Relaxed structures: IrSF

Sheets with different numbers of (0001) layers were taken from layered IrSF, stacked as in the bulk. Each sheet stands free in vacuum, and its atoms and in-plane lattice relaxed.

IrSF (P3m1), relaxed in rVV10:
{"group": "P3m1", "cell": {"a": 3.412, "c": 4.714}, "sites": [["F", "1a", 0, 0, 0.7396], ["Ir", "1b", "1/3", "2/3", 0.9989], ["S", "1c", "2/3", "1/3", 0.2416]]}

A sheet of IrSF (P3m1), 1 layer, relaxed in r2SCAN+D3(BJ):
3
Lattice="3.3419 0 0 -1.671 2.8942 0 0 0 15.3663" pbc="T T F"
F 1.671 0.965 6.529
Ir 0 0 7.712
S 0 1.929 8.847

A sheet of IrSF (P3m1), 1 layer, relaxed in rVV10:
3
Lattice="3.4055 0 0 -1.7028 2.9493 0 0 0 15.3663" pbc="T T F"
F 1.703 0.983 6.513
Ir 0 0 7.716
S 0 1.966 8.86

A sheet of IrSF (P3m1), 2 layers, relaxed in r2SCAN+D3(BJ):
6
Lattice="3.3493 0 0 -1.6746 2.9006 0 0 0 20.0803" pbc="T T F"
F 1.675 0.967 6.51
Ir 0 0 7.688
S 0 1.934 8.815
F 1.675 0.967 11.283
Ir 0 0 12.446
S 0 1.934 13.578

A sheet of IrSF (P3m1), 2 layers, relaxed in rVV10:
6
Lattice="3.4139 0 0 -1.7069 2.9565 0 0 0 20.0803" pbc="T T F"
F 1.707 0.985 6.507
Ir 0 0 7.705
S 0 1.971 8.842
F 1.707 0.985 11.249
Ir 0 0 12.437
S 0 1.971 13.579

A sheet of IrSF (P3m1), 4 layers, relaxed in r2SCAN+D3(BJ):
12
Lattice="3.3534 0 0 -1.6767 2.9041 0 0 0 29.5082" pbc="T T F"
F 1.677 0.968 6.509
Ir 0 0 7.684
S 0 1.936 8.81
F 1.677 0.968 11.257
Ir 0 0 12.419
S 0 1.936 13.545
F 1.677 0.968 15.98
Ir 0 0 17.141
S 0 1.936 18.267
F 1.677 0.968 20.714
Ir 0 0 21.875
S 0 1.936 23.006

A sheet of IrSF (P3m1), 4 layers, relaxed in rVV10:
12
Lattice="3.4164 0 0 -1.7082 2.9587 0 0 0 29.5082" pbc="T T F"
F 1.708 0.986 6.511
Ir 0 0 7.707
S 0 1.972 8.842
F 1.708 0.986 11.229
Ir 0 0 12.428
S 0 1.972 13.566
F 1.708 0.986 15.945
Ir 0 0 17.144
S 0 1.972 18.283
F 1.708 0.986 20.669
Ir 0 0 21.871
S 0 1.972 23.01
